Relaxed structures: SrTiO3

A uniaxial stress strained SrTiO3 along [001]. Positive strain is tensile. Indices refer to the conventional cell of the ordered crystal (P21/m). The atoms and the rest of the lattice relaxed, so that the only stress is the imposed one.

SrTiO3 (P21/m), -3% uniaxial strain along [001], relaxed in r2SCAN:
{"group": "P2_1/m", "cell": {"a": 5.84, "b": 3.907, "c": 7.602, "beta": 112.25}, "sites": [["O", "2e", 0.0322, 0.75, 0.7898], ["O", "2e", 0.4382, 0.25, 0.8883], ["O", "2e", 0.4469, 0.75, 0.6402], ["Sr", "2e", 0.2533, 0.75, 0.2965], ["Ti", "2e", 0.3516, 0.75, 0.8385]]}

SrTiO3 (P21/m), -3% uniaxial strain along [001], relaxed in PBEsol:
{"group": "P2_1/m", "cell": {"a": 5.788, "b": 3.872, "c": 7.603, "beta": 111.45}, "sites": [["O", "2e", 0.0321, 0.75, 0.7837], ["O", "2e", 0.446, 0.25, 0.888], ["O", "2e", 0.4516, 0.75, 0.6398], ["Sr", "2e", 0.2536, 0.75, 0.3018], ["Ti", "2e", 0.354, 0.75, 0.8382]]}

SrTiO3 (P21/m), -1.5% uniaxial strain along [001], relaxed in r2SCAN:
{"group": "P2_1/m", "cell": {"a": 5.821, "b": 3.885, "c": 7.719, "beta": 111.78}, "sites": [["O", "2e", 0.0341, 0.75, 0.7848], ["O", "2e", 0.4472, 0.25, 0.8893], ["O", "2e", 0.4489, 0.75, 0.6414], ["Sr", "2e", 0.2537, 0.75, 0.3027], ["Ti", "2e", 0.3547, 0.75, 0.8386]]}

SrTiO3 (P21/m), -1.5% uniaxial strain along [001], relaxed in PBEsol:
{"group": "P2_1/m", "cell": {"a": 5.773, "b": 3.85, "c": 7.721, "beta": 111.24}, "sites": [["O", "2e", 0.0337, 0.75, 0.7803], ["O", "2e", 0.4518, 0.75, 0.6406], ["O", "2e", 0.4541, 0.25, 0.8891], ["Sr", "2e", 0.2543, 0.75, 0.3066], ["Ti", "2e", 0.3565, 0.75, 0.8382]]}

SrTiO3 (P21/m), +1.5% uniaxial strain along [001], relaxed in r2SCAN:
{"group": "P2_1/m", "cell": {"a": 5.798, "b": 3.839, "c": 7.936, "beta": 111.24}, "sites": [["O", "2e", 0.1935, 0.75, 0.643], ["O", "2e", 0.2591, 0.25, 0.2213], ["O", "2e", 0.4284, 0.25, 0.8913], ["Sr", "2e", 0.0565, 0.75, 0.3111], ["Ti", "2e", 0.4783, 0.75, 0.8383]]}

SrTiO3 (P21/m), +1.5% uniaxial strain along [001], relaxed in PBEsol:
{"group": "P2_1/m", "cell": {"a": 5.755, "b": 3.805, "c": 7.948, "beta": 111.13}, "sites": [["O", "2e", 0.1912, 0.75, 0.6418], ["O", "2e", 0.2615, 0.25, 0.2244], ["O", "2e", 0.4221, 0.25, 0.8913], ["Sr", "2e", 0.0581, 0.75, 0.3135], ["Ti", "2e", 0.4765, 0.75, 0.8378]]}

SrTiO3 (P21/m), +3% uniaxial strain along [001], relaxed in r2SCAN:
{"group": "P2_1/m", "cell": {"a": 5.792, "b": 3.816, "c": 8.012, "beta": 110.56}, "sites": [["O", "2e", 0.1943, 0.75, 0.6436], ["O", "2e", 0.2635, 0.25, 0.2238], ["O", "2e", 0.4221, 0.25, 0.8924], ["Sr", "2e", 0.0596, 0.75, 0.3143], ["Ti", "2e", 0.4753, 0.75, 0.8381]]}

SrTiO3 (P21/m), +3% uniaxial strain along [001], relaxed in PBEsol:
{"group": "P2_1/m", "cell": {"a": 5.751, "b": 3.782, "c": 8.016, "beta": 110.4}, "sites": [["O", "2e", 0.1925, 0.75, 0.6425], ["O", "2e", 0.2654, 0.25, 0.2264], ["O", "2e", 0.4163, 0.25, 0.8924], ["Sr", "2e", 0.0606, 0.75, 0.3162], ["Ti", "2e", 0.4737, 0.75, 0.8375]]}

SrTiO3 (P21/m), +3% uniaxial strain along [001], other dimensions held, relaxed in r2SCAN:
{"group": "P2_1/m", "cell": {"a": 5.83, "b": 3.862, "c": 7.977, "beta": 110.44}, "sites": [["O", "2e", 0.192, 0.75, 0.6458], ["O", "2e", 0.2671, 0.25, 0.226], ["O", "2e", 0.4263, 0.25, 0.8923], ["Sr", "2e", 0.0595, 0.75, 0.3135], ["Ti", "2e", 0.4747, 0.75, 0.8383]]}

SrTiO3 (P21/m), +3% uniaxial strain along [001], other dimensions held, relaxed in PBEsol:
{"group": "P2_1/m", "cell": {"a": 5.786, "b": 3.827, "c": 8.0, "beta": 110.41}, "sites": [["O", "2e", 0.1898, 0.75, 0.6446], ["O", "2e", 0.2691, 0.25, 0.2284], ["O", "2e", 0.4205, 0.25, 0.8924], ["Sr", "2e", 0.0609, 0.75, 0.3158], ["Ti", "2e", 0.4731, 0.75, 0.8379]]}
